Relaxed structures: TiSnTaSe6

In TiSnTaSe6, every Se atom was replaced by S or Te. Each began in the structure of TiSnTaSe6, and the atoms and the lattice relaxed within its symmetry.

TiSnTaSe6 (P3m1), relaxed in rVV10:
{"group": "P3m1", "cell": {"a": 3.687, "c": 18.506}, "sites": [["Se", "1b", "1/3", "2/3", 0.0791], ["Se", "1b", "1/3", "2/3", 0.4234], ["Se", "1b", "1/3", "2/3", 0.7566], ["Se", "1c", "2/3", "1/3", 0.2411], ["Se", "1c", "2/3", "1/3", 0.5838], ["Se", "1c", "2/3", "1/3", 0.916], ["Sn", "1a", 0, 0, 0.332], ["Ta", "1a", 0, 0, 0.6703], ["Ti", "1a", 0, 0, 0.9978]]}

TiSnTaSe6 (P3m1), relaxed in HSE06+D3(BJ):
{"group": "P3m1", "cell": {"a": 3.564, "c": 17.789}, "sites": [["Se", "1b", "1/3", "2/3", 0.0807], ["Se", "1b", "1/3", "2/3", 0.4248], ["Se", "1b", "1/3", "2/3", 0.7596], ["Se", "1c", "2/3", "1/3", 0.2405], ["Se", "1c", "2/3", "1/3", 0.581], ["Se", "1c", "2/3", "1/3", 0.9134], ["Sn", "1a", 0, 0, 0.3324], ["Ta", "1a", 0, 0, 0.6704], ["Ti", "1a", 0, 0, 0.9972]]}

TiSnTaS6 (P3m1), relaxed in HSE06+D3(BJ):
{"group": "P3m1", "cell": {"a": 3.431, "c": 16.962}, "sites": [["S", "1b", "1/3", "2/3", 0.0781], ["S", "1b", "1/3", "2/3", 0.4221], ["S", "1b", "1/3", "2/3", 0.7579], ["S", "1c", "2/3", "1/3", 0.2427], ["S", "1c", "2/3", "1/3", 0.5834], ["S", "1c", "2/3", "1/3", 0.9158], ["Sn", "1a", 0, 0, 0.3322], ["Ta", "1a", 0, 0, 0.6707], ["Ti", "1a", 0, 0, 0.9971]]}

TiSnTaTe6 (P3m1), relaxed in rVV10:
{"group": "P3m1", "cell": {"a": 3.917, "c": 20.284}, "sites": [["Sn", "1a", 0, 0, 0.3321], ["Ta", "1a", 0, 0, 0.6716], ["Te", "1b", "1/3", "2/3", 0.0791], ["Te", "1b", "1/3", "2/3", 0.4281], ["Te", "1b", "1/3", "2/3", 0.7581], ["Te", "1c", "2/3", "1/3", 0.2365], ["Te", "1c", "2/3", "1/3", 0.5848], ["Te", "1c", "2/3", "1/3", 0.9133], ["Ti", "1a", 0, 0, 0.9965]]}

TiSnTaTe6 (P3m1), relaxed in HSE06+D3(BJ):
{"group": "P3m1", "cell": {"a": 3.782, "c": 19.131}, "sites": [["Sn", "1a", 0, 0, 0.3322], ["Ta", "1a", 0, 0, 0.6709], ["Te", "1b", "1/3", "2/3", 0.0833], ["Te", "1b", "1/3", "2/3", 0.4284], ["Te", "1b", "1/3", "2/3", 0.7616], ["Te", "1c", "2/3", "1/3", 0.2365], ["Te", "1c", "2/3", "1/3", 0.5798], ["Te", "1c", "2/3", "1/3", 0.9103], ["Ti", "1a", 0, 0, 0.997]]}

TiSnTaS6 (P3m1), held on the lattice of TiSnTaSe6, relaxed in r2SCAN+D3(BJ):
{"group": "P3m1", "cell": {"a": 3.625, "c": 18.506}, "sites": [["S", "1b", "1/3", "2/3", 0.0661], ["S", "1b", "1/3", "2/3", 0.4136], ["S", "1b", "1/3", "2/3", 0.7478], ["S", "1c", "2/3", "1/3", 0.2536], ["S", "1c", "2/3", "1/3", 0.5956], ["S", "1c", "2/3", "1/3", 0.9232], ["Sn", "1a", 0, 0, 0.3335], ["Ta", "1a", 0, 0, 0.6718], ["Ti", "1a", 0, 0, 0.9948]]}

TiSnTaS6 (P3m1), held on the lattice of TiSnTaSe6, relaxed in rVV10:
{"group": "P3m1", "cell": {"a": 3.687, "c": 18.508}, "sites": [["S", "1b", "1/3", "2/3", 0.0668], ["S", "1b", "1/3", "2/3", 0.4162], ["S", "1b", "1/3", "2/3", 0.7477], ["S", "1c", "2/3", "1/3", 0.2522], ["S", "1c", "2/3", "1/3", 0.594], ["S", "1c", "2/3", "1/3", 0.923], ["Sn", "1a", 0, 0, 0.334], ["Ta", "1a", 0, 0, 0.6709], ["Ti", "1a", 0, 0, 0.9951]]}

TiSnTaS6 (P3m1), held on the lattice of TiSnTaSe6, relaxed in HSE06+D3(BJ):
{"group": "P3m1", "cell": {"a": 3.564, "c": 17.786}, "sites": [["S", "1b", "1/3", "2/3", 0.0702], ["S", "1b", "1/3", "2/3", 0.4173], ["S", "1b", "1/3", "2/3", 0.7512], ["S", "1c", "2/3", "1/3", 0.2505], ["S", "1c", "2/3", "1/3", 0.5904], ["S", "1c", "2/3", "1/3", 0.9205], ["Sn", "1a", 0, 0, 0.3338], ["Ta", "1a", 0, 0, 0.6708], ["Ti", "1a", 0, 0, 0.9953]]}
